Relaxed structures: Cr2WMoN4

The Cr and Mo atoms of Cr2WMoN4 were arranged in different patterns on the sites that they share. All patterns used one cell of 16 atoms with 6 of these sites, and the atoms and the lattice relaxed.

Cr2WMoN4 (P3m1), P3m1 order with 9% unlike pairs, relaxed in PBE (Quantum ESPRESSO):
{"group": "P3m1", "cell": {"a": 2.791, "c": 10.92}, "sites": [["Cr", "1a", 0, 0, 0.2607], ["Cr", "1a", 0, 0, 0.4919], ["Mo", "1a", 0, 0, 0.7395], ["N", "1b", "1/3", "2/3", 0.1429], ["N", "1b", "1/3", "2/3", 0.3764], ["N", "1c", "2/3", "1/3", 0.612], ["N", "1c", "2/3", "1/3", 0.8688], ["W", "1a", 0, 0, 0.0079]]}

Cr2WMoN4 (P-3m1), P3m1 order with 18% unlike pairs, relaxed in PBE (Quantum ESPRESSO):
{"group": "P-3m1", "cell": {"a": 2.774, "c": 11.0}, "sites": [["Cr", "2c", 0, 0, 0.2515], ["Mo", "1b", 0, 0, 0.5], ["N", "2d", "1/3", "2/3", 0.6345], ["N", "2d", "1/3", "2/3", 0.8651], ["W", "1a", 0, 0, 0]]}

Cr2WMoN4 (P3m1), P3m1 order with 4% unlike pairs, relaxed in PBE (Quantum ESPRESSO):
{"group": "P3m1", "cell": {"a": 2.781, "c": 21.93}, "sites": [["Cr", "1a", 0, 0, 0.1322], ["Cr", "1a", 0, 0, 0.2481], ["Cr", "1a", 0, 0, 0.3639], ["Cr", "1a", 0, 0, 0.8802], ["Mo", "1a", 0, 0, 0.6236], ["Mo", "1a", 0, 0, 0.756], ["N", "1b", "1/3", "2/3", 0.0737], ["N", "1b", "1/3", "2/3", 0.1896], ["N", "1b", "1/3", "2/3", 0.5591], ["N", "1b", "1/3", "2/3", 0.6871], ["N", "1c", "2/3", "1/3", 0.3065], ["N", "1c", "2/3", "1/3", 0.4226], ["N", "1c", "2/3", "1/3", 0.8228], ["N", "1c", "2/3", "1/3", 0.9386], ["W", "1a", 0, 0, 0.0061], ["W", "1a", 0, 0, 0.4899]]}
